Relaxed structures: Ni2GeSi

In Ni2GeSi, a fraction x of the Ni atoms was replaced by Ir. Every composition used one cell of 8 atoms with 4 of these sites, and the atoms and the lattice relaxed.

NiIrGeSi (Pmm2), relaxed in PBE:
{"group": "Pmm2", "cell": {"a": 2.984, "b": 3.579, "c": 5.071}, "sites": [["Ge", "1c", 0.5, 0, 0.1692], ["Ir", "1c", 0.5, 0, 0.6683], ["Ni", "1b", 0, 0.5, 0.3212], ["Si", "1b", 0, 0.5, 0.8413]]}

Ir2GeSi (Pmm2), relaxed in PBE:
{"group": "Pmm2", "cell": {"a": 2.92, "b": 3.802, "c": 5.228}, "sites": [["Ge", "1a", 0, 0, 0.1627], ["Ir", "1a", 0, 0, 0.6866], ["Ir", "1d", 0.5, 0.5, 0.3186], ["Si", "1d", 0.5, 0.5, 0.8321]]}
